Relaxed structures: Sr2ZnCdO2Te2

In Sr2ZnCdO2Te2, every Te atom was replaced by S or Se. Each began in the structure of Sr2ZnCdO2Te2, and the atoms and the lattice relaxed within its symmetry.

Sr2ZnCdO2Te2 (Cm), relaxed in r2SCAN (our DFT code):
{"group": "Cm", "cell": {"a": 14.128, "b": 4.312, "c": 6.575, "beta": 92.55}, "sites": [["Cd", "2a", 0.0416, 0.5, 0.3588], ["O", "2a", 0.0677, 0.5, 0.0291], ["O", "2a", 0.4284, 0, 0.574], ["Sr", "2a", 0.1479, 0, 0.9966], ["Sr", "2a", 0.3496, 0.5, 0.5186], ["Te", "2a", 0.1595, 0, 0.5002], ["Te", "2a", 0.3543, 0.5, 0.0176], ["Zn", "2a", 0.451, 0, 0.8677]]}

Sr2ZnCdO2Te2 (Cm), relaxed in BEEF-vdW (VASP):
{"group": "Cm", "cell": {"a": 14.627, "b": 4.35, "c": 6.648, "beta": 92.35}, "sites": [["Cd", "2a", 0.0472, 0.5, 0.3694], ["O", "2a", 0.0652, 0.5, 0.0286], ["O", "2a", 0.4298, 0, 0.5734], ["Sr", "2a", 0.1437, 0, 0.9921], ["Sr", "2a", 0.3531, 0.5, 0.5145], ["Te", "2a", 0.165, 0, 0.4971], ["Te", "2a", 0.3487, 0.5, 0.0125], ["Zn", "2a", 0.4472, 0, 0.8748]]}

Sr2ZnCdO2S2 (Cm), relaxed in PBEsol (our DFT code):
{"group": "Cm", "cell": {"a": 13.741, "b": 3.942, "c": 5.997, "beta": 91.33}, "sites": [["Cd", "2a", 0.0643, 0.5, 0.4034], ["O", "2a", 0.0607, 0.5, 0.0353], ["O", "2a", 0.4318, 0, 0.5763], ["S", "2a", 0.1753, 0, 0.484], ["S", "2a", 0.3376, 0.5, 0.9924], ["Sr", "2a", 0.1563, 0, 0.9767], ["Sr", "2a", 0.3424, 0.5, 0.4898], ["Zn", "2a", 0.4316, 0, 0.9047]]}

Sr2ZnCdO2S2 (Cm), relaxed in BEEF-vdW (VASP):
{"group": "Cm", "cell": {"a": 14.146, "b": 4.025, "c": 6.127, "beta": 91.37}, "sites": [["Cd", "2a", 0.0627, 0.5, 0.404], ["O", "2a", 0.0621, 0.5, 0.0332], ["O", "2a", 0.4303, 0, 0.5752], ["S", "2a", 0.1742, 0, 0.4849], ["S", "2a", 0.3389, 0.5, 0.994], ["Sr", "2a", 0.1572, 0, 0.9764], ["Sr", "2a", 0.3412, 0.5, 0.4903], ["Zn", "2a", 0.4336, 0, 0.9046]]}

Sr2ZnCdO2Se2 (Cm), relaxed in PBEsol (our DFT code):
{"group": "Cm", "cell": {"a": 13.901, "b": 4.06, "c": 6.183, "beta": 91.81}, "sites": [["Cd", "2a", 0.0572, 0.5, 0.3887], ["O", "2a", 0.063, 0.5, 0.033], ["O", "2a", 0.4308, 0, 0.5753], ["Se", "2a", 0.1717, 0, 0.489], ["Se", "2a", 0.3416, 0.5, 0.0009], ["Sr", "2a", 0.1528, 0, 0.9827], ["Sr", "2a", 0.3453, 0.5, 0.5002], ["Zn", "2a", 0.4377, 0, 0.8929]]}

Sr2ZnCdO2Se2 (Cm), relaxed in BEEF-vdW (VASP):
{"group": "Cm", "cell": {"a": 14.36, "b": 4.151, "c": 6.32, "beta": 91.82}, "sites": [["Cd", "2a", 0.0563, 0.5, 0.3905], ["O", "2a", 0.0638, 0.5, 0.0313], ["O", "2a", 0.4298, 0, 0.5746], ["Se", "2a", 0.1709, 0, 0.4891], ["Se", "2a", 0.3424, 0.5, 0.0014], ["Sr", "2a", 0.1526, 0, 0.982], ["Sr", "2a", 0.3449, 0.5, 0.5004], ["Zn", "2a", 0.4394, 0, 0.8934]]}

Sr2ZnCdO2Se2 (Cm), held on the lattice of Sr2ZnCdO2Te2, relaxed in r2SCAN (our DFT code):
{"group": "Cm", "cell": {"a": 14.124, "b": 4.312, "c": 6.575, "beta": 92.56}, "sites": [["Cd", "2a", 0.0529, 0.5, 0.3806], ["O", "2a", 0.0636, 0.5, 0.039], ["O", "2a", 0.4315, 0, 0.58], ["Se", "2a", 0.1629, 0, 0.486], ["Se", "2a", 0.3512, 0.5, 0.9961], ["Sr", "2a", 0.1466, 0, 0.9878], ["Sr", "2a", 0.3481, 0.5, 0.5103], ["Zn", "2a", 0.4432, 0, 0.8827]]}

Sr2ZnCdO2Se2 (Cm), held on the lattice of Sr2ZnCdO2Te2, relaxed in PBEsol (our DFT code):
{"group": "Cm", "cell": {"a": 14.015, "b": 4.264, "c": 6.516, "beta": 92.41}, "sites": [["Cd", "2a", 0.0549, 0.5, 0.383], ["O", "2a", 0.0635, 0.5, 0.0388], ["O", "2a", 0.4311, 0, 0.5783], ["Se", "2a", 0.1646, 0, 0.4865], ["Se", "2a", 0.3493, 0.5, 0.9949], ["Sr", "2a", 0.1463, 0, 0.9882], ["Sr", "2a", 0.3488, 0.5, 0.5088], ["Zn", "2a", 0.4413, 0, 0.8843]]}

Sr2ZnCdO2Se2 (Cm), held on the lattice of Sr2ZnCdO2Te2, relaxed in BEEF-vdW (VASP):
{"group": "Cm", "cell": {"a": 14.63, "b": 4.35, "c": 6.648, "beta": 92.35}, "sites": [["Cd", "2a", 0.0551, 0.5, 0.3868], ["O", "2a", 0.0634, 0.5, 0.0356], ["O", "2a", 0.4309, 0, 0.5774], ["Se", "2a", 0.1648, 0, 0.4861], ["Se", "2a", 0.349, 0.5, 0.9951], ["Sr", "2a", 0.1451, 0, 0.9862], ["Sr", "2a", 0.3496, 0.5, 0.5088], ["Zn", "2a", 0.4422, 0, 0.8866]]}
